Relaxed structures: CuInO2

In CuInO2, every O atom was replaced by S or Se. Each began in the structure of CuInO2, and the atoms and the lattice relaxed within its symmetry.

CuInO2 (P63/mmc), relaxed in PBE (our DFT code):
{"group": "P6_3/mmc", "cell": {"a": 3.36, "c": 11.645}, "sites": [["Cu", "2c", "1/3", "2/3", 0.25], ["In", "2a", 0, 0, 0], ["O", "4f", "1/3", "2/3", 0.0915]]}

CuInO2 (P63/mmc), relaxed in r2SCAN+D4 (our DFT code):
{"group": "P6_3/mmc", "cell": {"a": 3.295, "c": 11.535}, "sites": [["Cu", "2c", "1/3", "2/3", 0.25], ["In", "2a", 0, 0, 0], ["O", "4f", "1/3", "2/3", 0.0918]]}

CuInS2 (P63/mmc), relaxed in PBE (our DFT code):
{"group": "P6_3/mmc", "cell": {"a": 3.938, "c": 14.051}, "sites": [["Cu", "2c", "1/3", "2/3", 0.25], ["In", "2a", 0, 0, 0], ["S", "4f", "1/3", "2/3", 0.0981]]}

CuInS2 (P63/mmc), relaxed in r2SCAN+D4 (our DFT code):
{"group": "P6_3/mmc", "cell": {"a": 3.852, "c": 13.995}, "sites": [["Cu", "2c", "1/3", "2/3", 0.25], ["In", "2a", 0, 0, 0], ["S", "4f", "1/3", "2/3", 0.099]]}

CuInS2 (P63/mmc), relaxed in PBEsol+U (SIESTA):
{"group": "P6_3/mmc", "cell": {"a": 3.849, "c": 14.089}, "sites": [["Cu", "2c", "1/3", "2/3", 0.25], ["In", "2a", 0, 0, 0], ["S", "4f", "1/3", "2/3", 0.0984]]}

CuInSe2 (P63/mmc), relaxed in PBEsol+U (Quantum ESPRESSO):
{"group": "P6_3/mmc", "cell": {"a": 4.051, "c": 14.766}, "sites": [["Cu", "2c", "1/3", "2/3", 0.25], ["In", "2a", 0, 0, 0], ["Se", "4f", "1/3", "2/3", 0.0977]]}

CuInSe2 (P63/mmc), relaxed in r2SCAN+D4 (our DFT code):
{"group": "P6_3/mmc", "cell": {"a": 4.036, "c": 14.769}, "sites": [["Cu", "2c", "1/3", "2/3", 0.25], ["In", "2a", 0, 0, 0], ["Se", "4f", "1/3", "2/3", 0.0986]]}
